Relaxed structures: Hf5ZrN6

One point defect at a time was put into Hf5ZrN6: Zr-on-Hf antisite (site 1 of 3); Hf vacancy (site 2 of 3). The perfect cell has 36 atoms. Its lattice was held, and the atoms relaxed.

A neutral Zr-on-Hf antisite (site 1 of 3) in Hf5ZrN6 (C2/m), 36-atom cell, relaxed in PBEsol (VASP):
36
Lattice="-4.5976 -1.5901 -5.1956 3.6775 3.1848 -5.1956 3.6728 -6.3651 -5.1957" pbc="T T T"
Zr 2.291 -3.977 -12.989
N 1.361 -5.593 -11.67
N 4.161 -3.974 -11.675
N 1.363 -2.357 -11.673
Hf 0.447 -7.161 -10.394
Hf 0.456 -3.971 -10.39
Hf 3.209 -2.39 -10.388
Hf 0.451 -0.797 -10.391
N -0.448 -5.544 -9.108
N 2.307 -4.001 -9.11
N -0.46 -2.385 -9.09
N 5.024 -2.384 -9.113
N 2.309 -0.766 -9.112
N -0.443 0.774 -9.11
Hf 1.381 -5.565 -7.793
Hf -1.387 -3.975 -7.799
Hf 4.131 -3.978 -7.793
Zr 1.383 -2.383 -7.78
Hf -1.384 -0.794 -7.804
Hf 4.132 -0.796 -7.783
Hf 1.377 0.793 -7.788
N 3.198 -5.545 -6.476
N 0.439 -4.005 -6.475
N -2.271 -2.388 -6.475
N 3.261 -2.411 -6.489
N 0.411 -0.766 -6.501
N 3.218 0.799 -6.497
Hf 2.297 -3.971 -5.194
Hf -0.448 -2.378 -5.196
Zr 2.288 -0.799 -5.196
Hf -0.454 0.796 -5.197
Hf 2.303 2.386 -5.197
N 1.377 -2.441 -3.89
N -1.412 -0.797 -3.917
N 1.38 0.85 -3.902
Zr 0.464 -0.79 -2.611

A neutral Hf vacancy (site 2 of 3) in Hf5ZrN6 (C2/m), 36-atom cell, relaxed in PBEsol (VASP):
{"group": "C2/m", "cell": {"a": 10.553, "b": 9.554, "c": 9.0, "beta": 115.21}, "sites": [["Hf", "4g", 0, 0.1696, 0], ["Hf", "4h", 0, 0.1723, 0.5], ["Hf", "4i", 0.1702, 0, 0.8332], ["Hf", "8j", 0.1597, 0.3394, 0.3367], ["Hf", "8j", 0.1644, 0.3373, 0.826], ["N", "4i", 0.0038, 0.5, 0.751], ["N", "4i", 0.1643, 0, 0.0785], ["N", "4i", 0.1661, 0, 0.5857], ["N", "8j", 0.0024, 0.1678, 0.7507], ["N", "8j", 0.1689, 0.3305, 0.0855], ["N", "8j", 0.1719, 0.3234, 0.5858], ["Zr", "2b", 0, 0.5, 0], ["Zr", "4i", 0.1723, 0, 0.3372]]}
